Relaxed structures: In2SbBi

Films of In2SbBi with (110) faces were cut to different thicknesses. Each has the bulk's composition, and bare surfaces. The in-plane lattice was held at the bulk's, and all atoms relaxed.

In2SbBi (I-42d), relaxed in LDA (SIESTA):
{"group": "I-42d", "cell": {"a": 6.576, "c": 13.141}, "sites": [["Bi", "4a", 0, 0, 0], ["In", "8d", 0.2411, 0.75, 0.625], ["Sb", "4b", 0, 0, 0.5]]}

The (110) surface of In2SbBi (I-42d), 4.7 Å film, relaxed in r2SCAN (VASP):
8
Lattice="8.1483 0.0017 0 -2.706 7.6859 0 0 0 15.4255" pbc="T T F"
Bi 6.592 3.983 6.125
Sb 3.868 0.152 6.282
In 4.283 2.728 7.396
In -1.144 6.591 7.367
In 0.209 2.727 8.03
In 2.93 6.592 8.058
Sb 7.942 0.153 9.143
Bi 2.517 3.983 9.3

The (110) surface of In2SbBi (I-42d), 4.7 Å film, relaxed in PBEsol (VASP):
8
Lattice="8.1036 0.0004 0 -2.6924 7.6433 0 0 0 15.4255" pbc="T T F"
Bi 6.549 3.963 6.131
Sb 3.844 0.153 6.28
In 4.264 2.708 7.41
In -1.135 6.553 7.38
In 0.212 2.707 8.016
In 2.917 6.553 8.046
Sb 7.895 0.153 9.146
Bi 2.497 3.963 9.294

The (110) surface of In2SbBi (I-42d), 4.7 Å film, relaxed in LDA (SIESTA):
8
Lattice="8.0508 -0.0019 0 -2.6771 7.5926 0 0 0 15.4255" pbc="T T F"
Bi 6.501 3.939 6.136
Sb 3.814 0.154 6.281
In 4.239 2.685 7.422
In -1.124 6.505 7.397
In 0.214 2.686 8.003
In 2.901 6.504 8.029
Sb 7.839 0.153 9.145
Bi 2.475 3.94 9.289

The (110) surface of In2SbBi (I-42d), 7.0 Å film, relaxed in r2SCAN (VASP):
12
Lattice="8.1483 0.0017 0 -2.706 7.6859 0 0 0 17.7667" pbc="T T F"
Bi -1.288 3.808 6.207
Sb 1.391 7.668 6.302
In 4.284 2.721 6.989
In -1.134 6.597 7.019
Sb 7.943 0.147 8.883
In -0.311 3.039 8.893
Bi 2.489 4.008 8.883
In 2.473 6.971 8.874
In -1.157 6.565 10.747
In 4.299 2.743 10.778
Sb -1.328 3.827 11.465
Bi 1.423 7.637 11.559

The (110) surface of In2SbBi (I-42d), 7.0 Å film, relaxed in PBEsol (VASP):
12
Lattice="8.1036 0.0004 0 -2.6924 7.6433 0 0 0 17.7667" pbc="T T F"
Bi -1.276 3.785 6.221
Sb 1.389 7.62 6.306
In 4.268 2.699 7.017
In -1.121 6.558 7.048
Sb 7.89 0.152 8.883
In -0.326 3.032 8.894
Bi 2.466 3.992 8.883
In 2.443 6.943 8.872
In 4.284 2.722 10.749
In -1.147 6.522 10.719
Sb -1.314 3.802 11.461
Bi 1.417 7.589 11.546

The (110) surface of In2SbBi (I-42d), 7.0 Å film, relaxed in LDA (SIESTA):
12
Lattice="8.0508 -0.0019 0 -2.6771 7.5926 0 0 0 17.7667" pbc="T T F"
Bi -1.26 3.755 6.243
Sb 1.382 7.563 6.307
In 4.231 2.681 7.014
In -1.121 6.521 7.047
Sb 7.835 0.151 8.883
In -0.321 3.013 8.905
Bi 2.447 3.965 8.883
In 2.425 6.892 8.862
In -1.149 6.481 10.72
In 4.25 2.71 10.752
Sb -1.301 3.774 11.459
Bi 1.414 7.532 11.523

The (110) surface of In2SbBi (I-42d), 9.4 Å film, relaxed in r2SCAN (VASP):
16
Lattice="8.1483 0.0017 0 -2.706 7.6859 0 0 0 20.1079" pbc="T T F"
Sb 4.068 0.004 6.209
Bi -1.306 3.817 6.184
In 4.334 2.675 7.121
In -1.062 6.555 7.146
In 2.617 6.846 8.624
In -0.189 2.966 8.754
Sb 8.009 0.102 8.962
Bi 2.576 3.941 9.032
Bi 3.929 0.098 11.076
Sb 6.656 3.944 11.145
In -1.542 6.809 11.354
In 3.97 3.004 11.484
In 0.291 2.712 12.961
In 2.981 6.518 12.987
Sb 2.715 3.847 13.899
Bi -2.659 7.66 13.924

The (110) surface of In2SbBi (I-42d), 9.4 Å film, relaxed in PBEsol (VASP):
16
Lattice="8.1036 0.0004 0 -2.6924 7.6433 0 0 0 20.1079" pbc="T T F"
Sb 4.041 0.015 6.212
Bi -1.302 3.797 6.207
In 4.316 2.658 7.174
In -1.045 6.515 7.185
In 2.604 6.803 8.604
In -0.192 2.947 8.759
Sb 7.961 0.099 8.977
Bi 2.556 3.92 9.071
Bi 3.902 0.098 11.037
Sb 6.615 3.921 11.131
In -1.538 6.769 11.349
In 3.95 2.981 11.504
In 0.301 2.693 12.923
In 2.97 6.48 12.934
Sb 2.695 3.836 13.896
Bi -2.648 7.618 13.901

The (110) surface of In2SbBi (I-42d), 9.4 Å film, relaxed in LDA (SIESTA):
16
Lattice="8.0508 -0.0019 0 -2.6771 7.5926 0 0 0 20.1079" pbc="T T F"
Sb 4.026 -0.002 6.236
Bi -1.281 3.763 6.232
In 4.283 2.637 7.169
In -1.048 6.475 7.188
In 2.575 6.766 8.637
In -0.19 2.931 8.782
Sb 7.905 0.1 8.977
Bi 2.538 3.897 9.058
Bi 3.876 0.1 11.05
Sb 6.566 3.897 11.13
In -1.529 6.728 11.326
In 3.914 2.97 11.471
In 0.29 2.679 12.92
In 2.945 6.433 12.939
Sb 2.688 3.795 13.872
Bi -2.619 7.559 13.876
